Relaxed structures: Ba2ZrPdO6

In Ba2ZrPdO6, every Ba atom was replaced by Ca or Sr. Each began in the structure of Ba2ZrPdO6, and the atoms and the lattice relaxed within its symmetry.

Ba2ZrPdO6 (Fm-3m), relaxed in HSE06 (VASP):
{"group": "Fm-3m", "cell": {"a": 8.155}, "sites": [["Ba", "8c", 0.25, 0.25, 0.25], ["O", "24e", 0, 0, 0.2453], ["Pd", "4a", 0, 0, 0], ["Zr", "4b", 0, 0, 0.5]]}

Ba2ZrPdO6 (Fm-3m), relaxed in PBEsol (GPAW):
{"group": "Fm-3m", "cell": {"a": 8.147}, "sites": [["Ba", "8c", 0.25, 0.25, 0.25], ["O", "24e", 0, 0, 0.2463], ["Pd", "4a", 0, 0, 0], ["Zr", "4b", 0, 0, 0.5]]}

Ba2ZrPdO6 (Fm-3m), relaxed in LDA (Quantum ESPRESSO):
{"group": "Fm-3m", "cell": {"a": 8.085}, "sites": [["Ba", "8c", 0.25, 0.25, 0.25], ["O", "24e", 0, 0, 0.2458], ["Pd", "4a", 0, 0, 0], ["Zr", "4b", 0, 0, 0.5]]}

Ba2ZrPdO6 (Fm-3m), relaxed in OFR2 (VASP):
{"group": "Fm-3m", "cell": {"a": 8.152}, "sites": [["Ba", "8c", 0.25, 0.25, 0.25], ["O", "24e", 0, 0, 0.2458], ["Pd", "4a", 0, 0, 0], ["Zr", "4b", 0, 0, 0.5]]}

Ca2ZrPdO6 (Fm-3m), unstable to distortion according to a learned potential, relaxed in PBEsol (GPAW):
{"group": "Fm-3m", "cell": {"a": 7.921}, "sites": [["Ca", "8c", 0.25, 0.25, 0.25], ["O", "24e", 0, 0, 0.245], ["Pd", "4a", 0, 0, 0], ["Zr", "4b", 0, 0, 0.5]]}

Ca2ZrPdO6 (Fm-3m), unstable to distortion according to a learned potential, relaxed in r2SCAN (VASP):
{"group": "Fm-3m", "cell": {"a": 7.961}, "sites": [["Ca", "8c", 0.25, 0.25, 0.25], ["O", "24e", 0, 0, 0.2447], ["Pd", "4a", 0, 0, 0], ["Zr", "4b", 0, 0, 0.5]]}

Ca2ZrPdO6 (Fm-3m), unstable to distortion according to a learned potential, relaxed in LDA (Quantum ESPRESSO):
{"group": "Fm-3m", "cell": {"a": 7.862}, "sites": [["Ca", "8c", 0.25, 0.25, 0.25], ["O", "24e", 0, 0, 0.2447], ["Pd", "4a", 0, 0, 0], ["Zr", "4b", 0, 0, 0.5]]}

Ca2ZrPdO6 (Fm-3m), unstable to distortion according to a learned potential, relaxed in OFR2 (VASP):
{"group": "Fm-3m", "cell": {"a": 7.933}, "sites": [["Ca", "8c", 0.25, 0.25, 0.25], ["O", "24e", 0, 0, 0.2446], ["Pd", "4a", 0, 0, 0], ["Zr", "4b", 0, 0, 0.5]]}

Sr2ZrPdO6 (Fm-3m), unstable to distortion according to a learned potential, relaxed in HSE06 (VASP):
{"group": "Fm-3m", "cell": {"a": 8.02}, "sites": [["O", "24e", 0, 0, 0.2447], ["Pd", "4a", 0, 0, 0], ["Sr", "8c", 0.25, 0.25, 0.25], ["Zr", "4b", 0, 0, 0.5]]}

Sr2ZrPdO6 (Fm-3m), unstable to distortion according to a learned potential, relaxed in PBEsol (GPAW):
{"group": "Fm-3m", "cell": {"a": 8.006}, "sites": [["O", "24e", 0, 0, 0.2456], ["Pd", "4a", 0, 0, 0], ["Sr", "8c", 0.25, 0.25, 0.25], ["Zr", "4b", 0, 0, 0.5]]}

Sr2ZrPdO6 (Fm-3m), unstable to distortion according to a learned potential, relaxed in LDA (Quantum ESPRESSO):
{"group": "Fm-3m", "cell": {"a": 7.943}, "sites": [["O", "24e", 0, 0, 0.2451], ["Pd", "4a", 0, 0, 0], ["Sr", "8c", 0.25, 0.25, 0.25], ["Zr", "4b", 0, 0, 0.5]]}

Sr2ZrPdO6 (Fm-3m), unstable to distortion according to a learned potential, relaxed in OFR2 (VASP):
{"group": "Fm-3m", "cell": {"a": 8.024}, "sites": [["O", "24e", 0, 0, 0.2451], ["Pd", "4a", 0, 0, 0], ["Sr", "8c", 0.25, 0.25, 0.25], ["Zr", "4b", 0, 0, 0.5]]}

Ca2ZrPdO6 (Fm-3m), held on the lattice of Ba2ZrPdO6, relaxed in HSE06 (VASP):
{"group": "Fm-3m", "cell": {"a": 8.154}, "sites": [["Ca", "8c", 0.25, 0.25, 0.25], ["O", "24e", 0, 0, 0.2447], ["Pd", "4a", 0, 0, 0], ["Zr", "4b", 0, 0, 0.5]]}

Ca2ZrPdO6 (Fm-3m), held on the lattice of Ba2ZrPdO6, relaxed in PBEsol (GPAW):
{"group": "Fm-3m", "cell": {"a": 8.147}, "sites": [["Ca", "8c", 0.25, 0.25, 0.25], ["O", "24e", 0, 0, 0.2455], ["Pd", "4a", 0, 0, 0], ["Zr", "4b", 0, 0, 0.5]]}

Ca2ZrPdO6 (Fm-3m), held on the lattice of Ba2ZrPdO6, relaxed in r2SCAN (VASP):
{"group": "Fm-3m", "cell": {"a": 8.195}, "sites": [["Ca", "8c", 0.25, 0.25, 0.25], ["O", "24e", 0, 0, 0.2452], ["Pd", "4a", 0, 0, 0], ["Zr", "4b", 0, 0, 0.5]]}

Ca2ZrPdO6 (Fm-3m), held on the lattice of Ba2ZrPdO6, relaxed in LDA (Quantum ESPRESSO):
{"group": "Fm-3m", "cell": {"a": 8.085}, "sites": [["Ca", "8c", 0.25, 0.25, 0.25], ["O", "24e", 0, 0, 0.245], ["Pd", "4a", 0, 0, 0], ["Zr", "4b", 0, 0, 0.5]]}

Ca2ZrPdO6 (Fm-3m), held on the lattice of Ba2ZrPdO6, relaxed in OFR2 (VASP):
{"group": "Fm-3m", "cell": {"a": 8.152}, "sites": [["Ca", "8c", 0.25, 0.25, 0.25], ["O", "24e", 0, 0, 0.245], ["Pd", "4a", 0, 0, 0], ["Zr", "4b", 0, 0, 0.5]]}
